Relaxed structures: K4SeSO6

Biaxial strain was applied to K4SeSO6 in the (0001) plane. Positive strain is tensile. The atoms and the rest of the lattice relaxed, so that the only stress is the imposed one.

K4SeSO6 (P3m1), relaxed in MS0 (VASP):
{"group": "P3m1", "cell": {"a": 6.081, "c": 7.01}, "sites": [["K", "1a", 0, 0, 0.0103], ["K", "1a", 0, 0, 0.5004], ["K", "1b", "1/3", "2/3", 0.1488], ["K", "1c", "2/3", "1/3", 0.8306], ["O", "3d", 0.1875, 0.3751, 0.7717], ["O", "3d", 0.4005, 0.2002, 0.2355], ["S", "1c", "2/3", "1/3", 0.3224], ["Se", "1b", "1/3", "2/3", 0.6661]]}

K4SeSO6 (P3m1), -1% biaxial strain in the (0001) plane, relaxed in r2SCAN (our DFT code):
{"group": "P3m1", "cell": {"a": 5.986, "c": 7.042}, "sites": [["K", "1a", 0, 0, 0.0088], ["K", "1a", 0, 0, 0.5007], ["K", "1b", "1/3", "2/3", 0.1478], ["K", "1c", "2/3", "1/3", 0.8326], ["O", "3d", 0.1869, 0.3738, 0.7716], ["O", "3d", 0.3963, 0.1981, 0.2355], ["S", "1c", "2/3", "1/3", 0.3226], ["Se", "1b", "1/3", "2/3", 0.6664]]}

K4SeSO6 (P3m1), -1% biaxial strain in the (0001) plane, relaxed in PBEsol (our DFT code):
{"group": "P3m1", "cell": {"a": 5.984, "c": 7.033}, "sites": [["K", "1a", 0, 0, 0.0088], ["K", "1a", 0, 0, 0.5012], ["K", "1b", "1/3", "2/3", 0.1479], ["K", "1c", "2/3", "1/3", 0.8297], ["O", "3d", 0.1859, 0.3717, 0.7719], ["O", "3d", 0.3946, 0.1973, 0.2357], ["S", "1c", "2/3", "1/3", 0.3233], ["Se", "1b", "1/3", "2/3", 0.6665]]}

K4SeSO6 (P3m1), -1% biaxial strain in the (0001) plane, relaxed in r2SCAN+D3(BJ) (our DFT code):
{"group": "P3m1", "cell": {"a": 5.951, "c": 6.961}, "sites": [["K", "1a", 0, 0, 0.0091], ["K", "1a", 0, 0, 0.5001], ["K", "1b", "1/3", "2/3", 0.1478], ["K", "1c", "2/3", "1/3", 0.8324], ["O", "3d", 0.1864, 0.3728, 0.7705], ["O", "3d", 0.3952, 0.1976, 0.2368], ["S", "1c", "2/3", "1/3", 0.3252], ["Se", "1b", "1/3", "2/3", 0.6636]]}

K4SeSO6 (P3m1), -1% biaxial strain in the (0001) plane, relaxed in MS0 (VASP):
{"group": "P3m1", "cell": {"a": 6.021, "c": 7.081}, "sites": [["K", "1a", 0, 0, 0.0103], ["K", "1a", 0, 0, 0.5001], ["K", "1b", "1/3", "2/3", 0.1497], ["K", "1c", "2/3", "1/3", 0.8294], ["O", "3d", 0.1863, 0.3726, 0.7713], ["O", "3d", 0.3981, 0.199, 0.236], ["S", "1c", "2/3", "1/3", 0.3221], ["Se", "1b", "1/3", "2/3", 0.6666]]}

K4SeSO6 (P3m1), -1% biaxial strain in the (0001) plane, relaxed in LDA (SIESTA):
{"group": "P3m1", "cell": {"a": 5.833, "c": 6.82}, "sites": [["K", "1a", 0, 0, 0.0118], ["K", "1a", 0, 0, 0.4999], ["K", "1b", "1/3", "2/3", 0.1379], ["K", "1c", "2/3", "1/3", 0.8329], ["O", "3d", 0.1807, 0.3614, 0.7724], ["O", "3d", 0.3872, 0.1936, 0.2378], ["S", "1c", "2/3", "1/3", 0.3305], ["Se", "1b", "1/3", "2/3", 0.6562]]}

K4SeSO6 (P3m1), -2% biaxial strain in the (0001) plane, relaxed in r2SCAN (our DFT code):
{"group": "P3m1", "cell": {"a": 5.926, "c": 7.12}, "sites": [["K", "1a", 0, 0, 0.0087], ["K", "1a", 0, 0, 0.5004], ["K", "1b", "1/3", "2/3", 0.1488], ["K", "1c", "2/3", "1/3", 0.8314], ["O", "3d", 0.1856, 0.3712, 0.7712], ["O", "3d", 0.3938, 0.1969, 0.236], ["S", "1c", "2/3", "1/3", 0.3223], ["Se", "1b", "1/3", "2/3", 0.667]]}

K4SeSO6 (P3m1), -2% biaxial strain in the (0001) plane, relaxed in PBEsol (our DFT code):
{"group": "P3m1", "cell": {"a": 5.923, "c": 7.112}, "sites": [["K", "1a", 0, 0, 0.0088], ["K", "1a", 0, 0, 0.5009], ["K", "1b", "1/3", "2/3", 0.1493], ["K", "1c", "2/3", "1/3", 0.8279], ["O", "3d", 0.1846, 0.3691, 0.7714], ["O", "3d", 0.3922, 0.1961, 0.2363], ["S", "1c", "2/3", "1/3", 0.3229], ["Se", "1b", "1/3", "2/3", 0.667]]}

K4SeSO6 (P3m1), -2% biaxial strain in the (0001) plane, relaxed in r2SCAN+D3(BJ) (our DFT code):
{"group": "P3m1", "cell": {"a": 5.891, "c": 7.038}, "sites": [["K", "1a", 0, 0, 0.009], ["K", "1a", 0, 0, 0.5], ["K", "1b", "1/3", "2/3", 0.1483], ["K", "1c", "2/3", "1/3", 0.8316], ["O", "3d", 0.1852, 0.3703, 0.7702], ["O", "3d", 0.3928, 0.1964, 0.2372], ["S", "1c", "2/3", "1/3", 0.3247], ["Se", "1b", "1/3", "2/3", 0.6643]]}

K4SeSO6 (P3m1), -2% biaxial strain in the (0001) plane, relaxed in MS0 (VASP):
{"group": "P3m1", "cell": {"a": 5.96, "c": 7.16}, "sites": [["K", "1a", 0, 0, 0.0103], ["K", "1a", 0, 0, 0.4998], ["K", "1b", "1/3", "2/3", 0.1508], ["K", "1c", "2/3", "1/3", 0.8281], ["O", "3d", 0.185, 0.37, 0.7709], ["O", "3d", 0.3956, 0.1978, 0.2365], ["S", "1c", "2/3", "1/3", 0.3217], ["Se", "1b", "1/3", "2/3", 0.6672]]}

K4SeSO6 (P3m1), -2% biaxial strain in the (0001) plane, relaxed in LDA (SIESTA):
{"group": "P3m1", "cell": {"a": 5.774, "c": 6.901}, "sites": [["K", "1a", 0, 0, 0.0118], ["K", "1a", 0, 0, 0.4999], ["K", "1b", "1/3", "2/3", 0.138], ["K", "1c", "2/3", "1/3", 0.8317], ["O", "3d", 0.1795, 0.3589, 0.7721], ["O", "3d", 0.3848, 0.1924, 0.2384], ["S", "1c", "2/3", "1/3", 0.3299], ["Se", "1b", "1/3", "2/3", 0.657]]}

K4SeSO6 (P3m1), -3% biaxial strain in the (0001) plane, relaxed in r2SCAN (our DFT code):
{"group": "P3m1", "cell": {"a": 5.866, "c": 7.206}, "sites": [["K", "1a", 0, 0, 0.0086], ["K", "1a", 0, 0, 0.5002], ["K", "1b", "1/3", "2/3", 0.15], ["K", "1c", "2/3", "1/3", 0.8301], ["O", "3d", 0.1843, 0.3686, 0.7707], ["O", "3d", 0.3913, 0.1956, 0.2365], ["S", "1c", "2/3", "1/3", 0.3218], ["Se", "1b", "1/3", "2/3", 0.6677]]}

K4SeSO6 (P3m1), -3% biaxial strain in the (0001) plane, relaxed in PBEsol (our DFT code):
{"group": "P3m1", "cell": {"a": 5.863, "c": 7.199}, "sites": [["K", "1a", 0, 0, 0.0086], ["K", "1a", 0, 0, 0.5006], ["K", "1b", "1/3", "2/3", 0.1512], ["K", "1c", "2/3", "1/3", 0.8259], ["O", "3d", 0.1832, 0.3664, 0.7708], ["O", "3d", 0.3896, 0.1948, 0.237], ["S", "1c", "2/3", "1/3", 0.3226], ["Se", "1b", "1/3", "2/3", 0.6677]]}

K4SeSO6 (P3m1), -3% biaxial strain in the (0001) plane, relaxed in r2SCAN+D3(BJ) (our DFT code):
{"group": "P3m1", "cell": {"a": 5.831, "c": 7.123}, "sites": [["K", "1a", 0, 0, 0.0088], ["K", "1a", 0, 0, 0.4998], ["K", "1b", "1/3", "2/3", 0.1492], ["K", "1c", "2/3", "1/3", 0.8305], ["O", "3d", 0.1839, 0.3677, 0.7697], ["O", "3d", 0.3902, 0.1951, 0.2377], ["S", "1c", "2/3", "1/3", 0.3242], ["Se", "1b", "1/3", "2/3", 0.6649]]}

K4SeSO6 (P3m1), -3% biaxial strain in the (0001) plane, relaxed in MS0 (VASP):
{"group": "P3m1", "cell": {"a": 5.899, "c": 7.248}, "sites": [["K", "1a", 0, 0, 0.01], ["K", "1a", 0, 0, 0.4996], ["K", "1b", "1/3", "2/3", 0.1525], ["K", "1c", "2/3", "1/3", 0.8268], ["O", "3d", 0.1837, 0.3674, 0.7703], ["O", "3d", 0.3931, 0.1966, 0.237], ["S", "1c", "2/3", "1/3", 0.3212], ["Se", "1b", "1/3", "2/3", 0.6679]]}

K4SeSO6 (P3m1), -3% biaxial strain in the (0001) plane, relaxed in LDA (SIESTA):
{"group": "P3m1", "cell": {"a": 5.715, "c": 6.992}, "sites": [["K", "1a", 0, 0, 0.0117], ["K", "1a", 0, 0, 0.4999], ["K", "1b", "1/3", "2/3", 0.1384], ["K", "1c", "2/3", "1/3", 0.8303], ["O", "3d", 0.1782, 0.3563, 0.7719], ["O", "3d", 0.3822, 0.1911, 0.2389], ["S", "1c", "2/3", "1/3", 0.3292], ["Se", "1b", "1/3", "2/3", 0.6581]]}

K4SeSO6 (P3m1), -3% biaxial strain in the (0001) plane, other dimensions held, relaxed in r2SCAN (our DFT code):
{"group": "P3m1", "cell": {"a": 5.866, "c": 6.971}, "sites": [["K", "1a", 0, 0, 0.0092], ["K", "1a", 0, 0, 0.4996], ["K", "1b", "1/3", "2/3", 0.1479], ["K", "1c", "2/3", "1/3", 0.8321], ["O", "3d", 0.1848, 0.3697, 0.7695], ["O", "3d", 0.392, 0.196, 0.238], ["S", "1c", "2/3", "1/3", 0.3266], ["Se", "1b", "1/3", "2/3", 0.6621]]}

K4SeSO6 (P3m1), -3% biaxial strain in the (0001) plane, other dimensions held, relaxed in PBEsol (our DFT code):
{"group": "P3m1", "cell": {"a": 5.863, "c": 6.962}, "sites": [["K", "1a", 0, 0, 0.0092], ["K", "1a", 0, 0, 0.5001], ["K", "1b", "1/3", "2/3", 0.1484], ["K", "1c", "2/3", "1/3", 0.8289], ["O", "3d", 0.1838, 0.3676, 0.7698], ["O", "3d", 0.3903, 0.1952, 0.2383], ["S", "1c", "2/3", "1/3", 0.3273], ["Se", "1b", "1/3", "2/3", 0.662]]}

K4SeSO6 (P3m1), -3% biaxial strain in the (0001) plane, other dimensions held, relaxed in r2SCAN+D3(BJ) (our DFT code):
{"group": "P3m1", "cell": {"a": 5.831, "c": 6.893}, "sites": [["K", "1a", 0, 0, 0.0094], ["K", "1a", 0, 0, 0.4992], ["K", "1b", "1/3", "2/3", 0.1472], ["K", "1c", "2/3", "1/3", 0.8329], ["O", "3d", 0.1844, 0.3688, 0.7686], ["O", "3d", 0.391, 0.1955, 0.239], ["S", "1c", "2/3", "1/3", 0.3289], ["Se", "1b", "1/3", "2/3", 0.6594]]}

K4SeSO6 (P3m1), -3% biaxial strain in the (0001) plane, other dimensions held, relaxed in MS0 (VASP):
{"group": "P3m1", "cell": {"a": 5.899, "c": 7.01}, "sites": [["K", "1a", 0, 0, 0.0107], ["K", "1a", 0, 0, 0.499], ["K", "1b", "1/3", "2/3", 0.1497], ["K", "1c", "2/3", "1/3", 0.8291], ["O", "3d", 0.1843, 0.3685, 0.7694], ["O", "3d", 0.3938, 0.1969, 0.2383], ["S", "1c", "2/3", "1/3", 0.3258], ["Se", "1b", "1/3", "2/3", 0.6625]]}

K4SeSO6 (P3m1), -3% biaxial strain in the (0001) plane, other dimensions held, relaxed in LDA (SIESTA):
{"group": "P3m1", "cell": {"a": 5.715, "c": 6.745}, "sites": [["K", "1a", 0, 0, 0.0118], ["K", "1a", 0, 0, 0.4994], ["K", "1b", "1/3", "2/3", 0.1376], ["K", "1c", "2/3", "1/3", 0.8337], ["O", "3d", 0.1791, 0.3582, 0.7707], ["O", "3d", 0.3834, 0.1917, 0.2399], ["S", "1c", "2/3", "1/3", 0.3343], ["Se", "1b", "1/3", "2/3", 0.6512]]}
